Computed properties of BaLaBS4 (C2/m)

This crystal was modelled from BaBiBS4 (C2/m) by replacing Bi by La.

How was it computed?
r2SCAN: meta-GGA DFT (our DFT code), gave the structure
HSE06: hybrid DFT (VASP), at the r2SCAN geometry
PBEsol: plane-wave DFT (our DFT code), relaxed for itself

Computing times, on virtual CPUs of a shared AMD EPYC server
Method | k-points | One run
r2SCAN (our DFT code) | 5×5×4 | 1.9 min on 1 CPU
PBEsol (our DFT code) | 5×5×4 | 56 s on 1 CPU
SCAN (VASP) | 5×5×4 | not given
HSE06 (VASP) | 3×3×2 | not given
DD-RSH-CAM+SOC (our DFT code) | 3×3×2 | 3.9 min on 4 CPUs
One run is the wall time to compute the 14-atom cell from scratch, at fixed geometry with those k-points, plus any analysis of its bands, orbitals and charges, which differs between methods. One run of DD-RSH-CAM+SOC (our DFT code) leaves out the run for its permittivity.

The formation energy's elemental references include the S8 molecule.

Where are the atoms?
The crystal is monoclinic (C2/m). Its primitive cell in POSCAR format:
BaLaBS4
1.0
7.283 -3.1083 0.0013
7.283 3.1083 0.0013
-1.4798 0 7.6278
B S Ba La
2 8 2 2
Direct
0.0973 0.0973 0.6334
0.9027 0.9027 0.3666
0.0362 0.0362 0.8161
0.9638 0.9638 0.1839
0.3575 0.3575 0.9371
0.6425 0.6425 0.0629
0.8771 0.3824 0.5452
0.1229 0.6176 0.4548
0.6176 0.1229 0.4548
0.3824 0.8771 0.5452
0.1912 0.1912 0.1954
0.8088 0.8088 0.8046
0.4897 0.4897 0.2533
0.5103 0.5103 0.7467

What does the calculation predict?
Band gap (eV): r2SCAN gives 2.44, HSE06 gives 2.99, PBEsol gives 1.87
Formation energy (eV/atom): r2SCAN gives −1.855, PBEsol gives −1.623
Volume per atom (Å³): r2SCAN gives 24.67, PBEsol gives 23.52
Mean static permittivity: r2SCAN gives 13.5, PBEsol gives 14.0

In r2SCAN the gap is direct; the valence edge is mainly S p; the conduction edge is mainly B p and La d. PBEsol in the program GPAW has no result, as it didn't converge within the allowed steps. WC in the program GPAW has no result, as it didn't converge within the allowed steps.

What is known of its stability?
At 0 K, r2SCAN finds no imaginary vibration at the zone centre.